Crystal record: ScMnPb (P4/nmm)

ScMnPb was derived from ScMnGe (P4/nmm) by replacing Ge by Pb.

VASP relaxed the cell in PBEsol, with PBE PAW potentials (Sc_sv, Mn_pv, Pb_d), a 500 eV cutoff, Gaussian smearing of 0.1 eV. That geometry also served for the hybrid HSE06 (our DFT code).

Computing times, on virtual CPUs of a shared Intel Xeon server
Method | k-points | One run
PBEsol (VASP) | 10×10×6 | not given
MS-PBEl (VASP) | 10×10×6 | not given
r2SCAN (our DFT code) | 10×10×6 | 2.3 min on 1 CPU
HSE06 (our DFT code) | 8×8×5 | 2 min on 8 CPUs
PBEsol+DMFT (w2dynamics) | 10×10×6 | not given
One run is the wall time to compute the 6-atom cell from scratch, at fixed geometry with those k-points, plus any analysis of its bands, orbitals and charges, which differs between methods. DMFT's k-points and times are for primitive cells, which can have fewer atoms, and one run covers its bands and all the iterations of its loop.

The formation energy's elemental references include antiferromagnetic fcc Mn. The anisotropy is the energy with the spins across an axis, as a mean over such directions, less that with them along it. Here that axis is the crystal's main axis of symmetry. It is the spin-orbit part alone, with no dipolar or shape energy, for a perfectly ordered crystal at 0 K, from the magnetic force theorem on a finer k-mesh than the one listed (in the first method, 16×16×9). In tests on 17 metals, PBEsol gave the measured sign for 16, but came within a factor of two for only 10. HSE06 tends to make a metal's bands too wide and its moments too large, so a GGA is often nearer to measurement. The spins were started parallel, and another order may lie lower.

The crystal is tetragonal (P4/nmm). Its primitive cell in extended XYZ format, in Å:
6
Lattice="4.1074 0 0 0 4.1074 0 0 0 7.0083" pbc="T T T"
Sc 2.054 0 2.118
Sc 0 2.054 4.891
Mn 0 0 0
Mn 2.054 2.054 0
Pb 2.054 0 5.166
Pb 0 2.054 1.843

At 0 K, PBEsol in our DFT code finds no imaginary vibration at the zone centre, though the machine-learned potential SevenNet-l3i5 finds a vibration that is very soft or unstable.

Property | Method and value
Formation energy (eV/atom) | PBEsol gives −0.080
Spin moment per atom (μB) | PBEsol gives 0.78, HSE06 gives 1.28
Volume per atom (Å³) | PBEsol gives 19.71
Magnetocrystalline anisotropy (positive for an easy axis), in meV/atom | PBEsol gives 0.970

It has no band gap in PBEsol, and the states at the Fermi level are mainly Mn d and Sc d. It has none in HSE06 either. In our DFT code, PBEsol gives a magnetocrystalline anisotropy (positive for an easy axis) of 1.120 meV/atom. Dynamical mean-field theory (PBEsol+DMFT in w2dynamics; U = 6 eV and J = 0.76 eV on Mn d) describes the paramagnet at 600 K. Such results depend on U and J. The paramagnet is a bad metal, in which d electrons of Mn scatter too strongly to form quasiparticles, so it has no mass enhancement. It has unscreened d moments of up to 3.2 μB.